Relaxed structures: Cd6SSe4Te

One point defect at a time was put into Cd6SSe4Te: Cd vacancy (site 2 of 6); H interstitial. The perfect cell has 36 atoms. Its lattice was held, and the atoms relaxed.

Cd6SSe4Te (Cm), relaxed in r2SCAN:
{"group": "Cm", "cell": {"a": 16.115, "b": 4.361, "c": 10.36, "beta": 105.42}, "sites": [["Cd", "2a", 0.0543, 0.5, 0.1071], ["Cd", "2a", 0.1251, 0.5, 0.7226], ["Cd", "2a", 0.2223, 0, 0.4534], ["Cd", "2a", 0.2753, 0, 0.0608], ["Cd", "2a", 0.3812, 0.5, 0.7804], ["Cd", "2a", 0.4421, 0.5, 0.3747], ["S", "2a", 0.2395, 0.5, 0.5937], ["Se", "2a", 0.0721, 0, 0.2616], ["Se", "2a", 0.1816, 0.5, 0.9874], ["Se", "2a", 0.3446, 0, 0.3212], ["Se", "2a", 0.3987, 0, 0.933], ["Te", "2a", 0.0149, 0, 0.6522]]}

Cd6SSe4Te (Cm), relaxed in PBEsol:
{"group": "Cm", "cell": {"a": 15.974, "b": 4.321, "c": 10.267, "beta": 105.46}, "sites": [["Cd", "2a", 0.0543, 0.5, 0.107], ["Cd", "2a", 0.125, 0.5, 0.7223], ["Cd", "2a", 0.2224, 0, 0.4537], ["Cd", "2a", 0.2754, 0, 0.061], ["Cd", "2a", 0.3811, 0.5, 0.7802], ["Cd", "2a", 0.4423, 0.5, 0.3748], ["S", "2a", 0.2394, 0.5, 0.5936], ["Se", "2a", 0.0722, 0, 0.2617], ["Se", "2a", 0.1816, 0.5, 0.9872], ["Se", "2a", 0.3447, 0, 0.3217], ["Se", "2a", 0.3986, 0, 0.933], ["Te", "2a", 0.0148, 0, 0.6523]]}

Cd6SSe4Te (Cm), relaxed in r2SCAN+D3(BJ)-ATM:
{"group": "Cm", "cell": {"a": 16.048, "b": 4.342, "c": 10.315, "beta": 105.46}, "sites": [["Cd", "2a", 0.0541, 0.5, 0.1069], ["Cd", "2a", 0.1253, 0.5, 0.7225], ["Cd", "2a", 0.2223, 0, 0.4535], ["Cd", "2a", 0.2753, 0, 0.0611], ["Cd", "2a", 0.3813, 0.5, 0.7805], ["Cd", "2a", 0.4422, 0.5, 0.3745], ["S", "2a", 0.2396, 0.5, 0.5934], ["Se", "2a", 0.0722, 0, 0.2616], ["Se", "2a", 0.1815, 0.5, 0.9875], ["Se", "2a", 0.3446, 0, 0.3216], ["Se", "2a", 0.3985, 0, 0.9331], ["Te", "2a", 0.0149, 0, 0.6523]]}

A neutral Cd vacancy (site 2 of 6) in Cd6SSe4Te (Cm), 36-atom cell, relaxed in r2SCAN:
35
Lattice="-2.7488 0 9.9884 -8.0574 -6.542 0.0049 8.0574 -6.542 -0.0049" pbc="T T T"
Cd 4.402 -8.714 0.537
Cd 4.402 -4.37 0.537
Cd -3.797 -6.542 0.599
Cd 0.52 -10.913 1.026
Cd 0.52 -2.171 1.026
Cd 0.573 -6.542 1.073
Se 0.436 -8.737 2.597
Se -7.636 -6.542 2.645
Se 0.436 -4.347 2.597
Se -3.376 -10.916 3.197
Se -3.371 -6.542 3.211
Se -3.376 -2.168 3.197
Cd -1.96 -8.74 3.75
Cd -1.96 -4.344 3.75
Cd 6.114 -6.542 3.883
Cd 2.321 -8.677 4.536
Cd -5.715 -6.542 4.527
Cd 2.321 -4.407 4.536
S -5.848 -8.72 5.939
S 2.283 -6.542 5.896
S -5.848 -4.364 5.939
Te -1.545 -8.721 6.545
Te -1.545 -4.364 6.545
Te 6.166 -6.542 6.713
Cd 0 -11.045 7.192
Cd 0.197 -6.542 7.225
Cd 0 -2.04 7.192
Cd -4.093 -8.794 7.852
Cd -4.093 -4.29 7.852
Se -4.14 -11.032 9.213
Se -4.14 -2.052 9.213
Se -4.195 -6.542 9.301
Se -7.842 -8.739 9.861
Se 0.222 -6.542 9.874
Se -7.842 -4.345 9.861

A neutral Cd vacancy (site 2 of 6) in Cd6SSe4Te (Cm), 36-atom cell, relaxed in PBEsol:
35
Lattice="-2.7278 0 9.8982 -7.9868 -6.4812 0.0073 7.9868 -6.4812 -0.0073" pbc="T T T"
Cd 4.38 -8.632 0.521
Cd 4.38 -4.331 0.521
Cd -3.766 -6.481 0.594
Cd 0.512 -10.811 1.014
Cd 0.512 -2.151 1.014
Cd 0.572 -6.481 1.059
Se 0.432 -8.656 2.575
Se -7.574 -6.481 2.627
Se 0.432 -4.307 2.575
Se -3.347 -10.818 3.168
Se -3.343 -6.481 3.186
Se -3.347 -2.144 3.168
Cd -1.944 -8.661 3.724
Cd -1.944 -4.301 3.724
Cd 6.063 -6.481 3.869
Cd 2.299 -8.592 4.498
Cd -5.666 -6.481 4.492
Cd 2.299 -4.37 4.498
S -5.805 -8.64 5.889
S 2.296 -6.481 5.866
S -5.805 -4.322 5.889
Te -1.535 -8.639 6.491
Te -1.535 -4.323 6.491
Te 6.06 -6.481 6.68
Cd -0.015 -10.957 7.119
Cd 0.195 -6.481 7.144
Cd -0.015 -2.005 7.119
Cd -4.06 -8.718 7.783
Cd -4.06 -4.245 7.783
Se -4.093 -10.965 9.102
Se -4.093 -1.997 9.102
Se -4.162 -6.481 9.217
Se -7.777 -8.662 9.772
Se 0.222 -6.481 9.777
Se -7.777 -4.3 9.772

A neutral Cd vacancy (site 2 of 6) in Cd6SSe4Te (Cm), 36-atom cell, relaxed in r2SCAN+D3(BJ)-ATM:
35
Lattice="-2.7401 0 9.9441 -8.0239 -6.5131 0.007 8.0239 -6.5131 -0.007" pbc="T T T"
Cd 4.392 -8.672 0.528
Cd 4.392 -4.354 0.528
Cd -3.782 -6.513 0.599
Cd 0.511 -10.867 1.014
Cd 0.511 -2.159 1.014
Cd 0.567 -6.513 1.068
Se 0.435 -8.702 2.584
Se -7.61 -6.513 2.638
Se 0.435 -4.325 2.584
Se -3.364 -10.867 3.181
Se -3.358 -6.513 3.201
Se -3.364 -2.159 3.181
Cd -1.951 -8.702 3.736
Cd -1.951 -4.324 3.736
Cd 6.082 -6.513 3.871
Cd 2.31 -8.636 4.518
Cd -5.692 -6.513 4.508
Cd 2.31 -4.391 4.518
S -5.831 -8.681 5.913
S 2.304 -6.513 5.884
S -5.831 -4.346 5.913
Te -1.538 -8.675 6.521
Te -1.538 -4.351 6.521
Te 6.114 -6.513 6.695
Cd -0.01 -10.999 7.161
Cd 0.213 -6.513 7.195
Cd -0.01 -2.027 7.161
Cd -4.08 -8.761 7.82
Cd -4.08 -4.265 7.82
Se -4.121 -11.012 9.148
Se -4.121 -2.014 9.148
Se -4.183 -6.513 9.258
Se -7.811 -8.705 9.822
Se 0.217 -6.513 9.833
Se -7.811 -4.322 9.822

A neutral H interstitial in Cd6SSe4Te (Cm), 36-atom cell, relaxed in r2SCAN:
37
Lattice="-2.7488 0 9.9884 -8.0574 -6.542 0.0049 8.0574 -6.542 -0.0049" pbc="T T T"
Cd 4.258 -8.791 0.621
Cd -3.779 -6.589 0.639
Cd 4.31 -4.382 0.617
Cd 0.562 -10.963 1.097
Cd 0.615 -6.573 1.069
Cd 0.547 -2.235 1.102
Se 0.458 -8.759 2.599
Se -7.628 -6.583 2.644
Se 0.363 -4.428 2.611
Se -3.344 -10.933 3.211
Se -3.409 -6.609 3.239
Se -3.403 -2.227 3.222
Cd -1.927 -8.757 3.722
Cd 6.09 -6.604 3.74
Cd -2.018 -4.427 3.739
Cd 2.404 -3.258 3.837
Cd 2.33 -8.942 4.451
Cd -5.74 -6.522 4.568
H 2.332 -5.86 5.349
S -5.834 -4.41 6.007
S -5.866 -8.61 6.074
S 2.199 -6.921 6.165
Te -1.555 -8.793 6.505
Te -9.627 -6.573 6.523
Te -1.55 -4.356 6.51
Cd 0.018 -10.958 7.267
Cd -0.137 -6.568 7.314
Cd 0 -2.186 7.316
Cd -4.025 -8.725 7.821
Cd -4.023 -4.429 7.832
Cd 4.119 -6.584 7.953
Se -4.185 -10.909 9.33
Se -4.185 -6.579 9.368
Se -4.209 -2.252 9.356
Se -7.859 -8.766 9.94
Se 0.251 -6.575 9.906
Se -7.856 -4.422 9.9

A neutral H interstitial in Cd6SSe4Te (Cm), 36-atom cell, relaxed in PBEsol:
37
Lattice="-2.7278 0 9.8982 -7.9868 -6.4812 0.0073 7.9868 -6.4812 -0.0073" pbc="T T T"
Cd 4.223 -8.709 0.611
Cd -3.745 -6.527 0.635
Cd 4.275 -4.337 0.61
Cd 0.558 -10.86 1.084
Cd 0.619 -6.512 1.053
Cd 0.55 -2.216 1.101
Se 0.456 -8.676 2.573
Se -7.564 -6.52 2.624
Se 0.357 -4.391 2.593
Se -3.318 -10.829 3.187
Se -3.385 -6.551 3.214
Se -3.379 -2.205 3.195
Cd -1.908 -8.674 3.687
Cd 6.034 -6.546 3.709
Cd -2.009 -4.385 3.708
Cd 2.375 -3.24 3.817
Cd 2.304 -8.856 4.42
Cd -5.695 -6.463 4.528
H 2.319 -5.795 5.279
S -5.821 -8.527 6.022
S -5.783 -4.373 5.955
S 2.177 -6.862 6.111
Te -1.542 -8.711 6.442
Te -1.543 -4.313 6.449
Te -9.549 -6.506 6.469
Cd 0.019 -10.853 7.198
Cd -0.131 -6.504 7.236
Cd -0.011 -2.163 7.246
Cd -3.987 -8.644 7.747
Cd -3.989 -4.39 7.764
Cd 4.072 -6.528 7.876
Se -4.151 -10.806 9.244
Se -4.15 -6.52 9.287
Se -4.169 -2.235 9.279
Se -7.793 -8.682 9.849
Se 0.252 -6.511 9.809
Se -7.79 -4.381 9.811

A neutral H interstitial in Cd6SSe4Te (Cm), 36-atom cell, relaxed in r2SCAN+D3(BJ)-ATM:
37
Lattice="-2.7401 0 9.9441 -8.0239 -6.5131 0.007 8.0239 -6.5131 -0.007" pbc="T T T"
Cd 4.234 -8.753 0.612
Cd -3.771 -6.571 0.647
Cd 4.294 -4.374 0.632
Cd 0.558 -10.92 1.092
Cd 0.614 -6.546 1.056
Cd 0.532 -2.243 1.105
Se 0.452 -8.723 2.583
Se -7.594 -6.561 2.636
Se 0.364 -4.427 2.615
Se -3.343 -10.91 3.221
Se -3.405 -6.599 3.238
Se -3.39 -2.225 3.205
Cd -1.922 -8.742 3.707
Cd 6.071 -6.592 3.726
Cd -2.017 -4.423 3.714
Cd 2.396 -3.186 3.782
Cd 2.316 -8.888 4.428
Cd -5.726 -6.493 4.565
H 2.342 -5.797 5.291
S -5.809 -4.38 5.98
S -5.842 -8.58 6.058
S 2.199 -6.856 6.109
Te -1.54 -8.745 6.479
Te -9.582 -6.544 6.502
Te -1.553 -4.326 6.475
Cd 0.021 -10.905 7.238
Cd -0.121 -6.518 7.259
Cd 0.003 -2.18 7.296
Cd -4 -8.684 7.789
Cd -4.009 -4.409 7.803
Cd 4.097 -6.547 7.907
Se -4.175 -10.858 9.293
Se -4.179 -6.549 9.333
Se -4.199 -2.236 9.312
Se 0.246 -6.547 9.848
Se -7.836 -8.741 9.911
Se -7.827 -4.411 9.863
